Computed properties of Li4AgI5 (R3m)

Li4AgI5 was modelled from Li4CuBr5 (R3m) by replacing Cu by Ag, then replacing Br by I.

Structure relaxed by r2SCAN in our DFT code. Also run on that structure: the hybrid HSE06 (our DFT code). Relaxed separately: PBEsol (our DFT code).

Computing times, on virtual CPUs of a shared AMD EPYC server
Method | k-points | One run
r2SCAN (our DFT code) | 7×7×7 | 3.2 min on 1 CPU
PBEsol (our DFT code) | 7×7×7 | 95 s on 1 CPU
r2SCAN+D3(BJ) (our DFT code) | 7×7×7 | 2 min on 1 CPU
TASK (VASP) | 7×7×7 | not given
HSE06 (our DFT code) | 4×4×4 | 2.1 min on 4 CPUs
PBE0-1/3 (VASP) | 4×4×4 | not given
One run is the wall time to compute the 10-atom cell from scratch, at fixed geometry with those k-points, plus any analysis of its bands, orbitals and charges, which differs between methods.

Spin-orbit coupling is left out of the properties listed below, though the crystal holds I. The formation energy's elemental references include the I2 molecule.

The crystal is trigonal (R3m). Its primitive cell in fractional coordinates:
a, b, c = 4.565, 4.565, 18.751 Å; α, β, γ = 90°, 96.99°, 120°
Li 0.0021 0.001 0.0031
Li 0.5999 0.7999 0.3998
Li 0.2038 0.6019 0.8057
Li 0.8009 0.4004 0.2013
Ag 0.3995 0.1998 0.5993
I 0.9024 0.9512 0.8536
I 0.5 0.75 0.25
I 0.1041 0.5521 0.6562
I 0.7012 0.3506 0.0518
I 0.2978 0.1489 0.4466

At 0 K, r2SCAN finds a vibration that is very soft or unstable, though local-orbital vdW-DF-C09 in the program SIESTA finds no imaginary vibration at the zone centre.

Property | Method and value
Band gap (eV) | r2SCAN gives 3.06, HSE06 gives 3.70, PBEsol gives 2.45
Formation energy (eV/atom) | r2SCAN gives −1.292, PBEsol gives −1.166
Volume per atom (Å³) | r2SCAN gives 33.51, PBEsol gives 32.15
Bulk modulus (GPa) | PBEsol gives 18

In r2SCAN the gap is direct; the valence edge is mainly I p and Ag d. PBE0-1/3 typically makes a semiconductor's gap 1.1 eV too wide. The hybrid PBE0-1/3 in the program VASP disagrees on the band gap, giving 5.01 eV.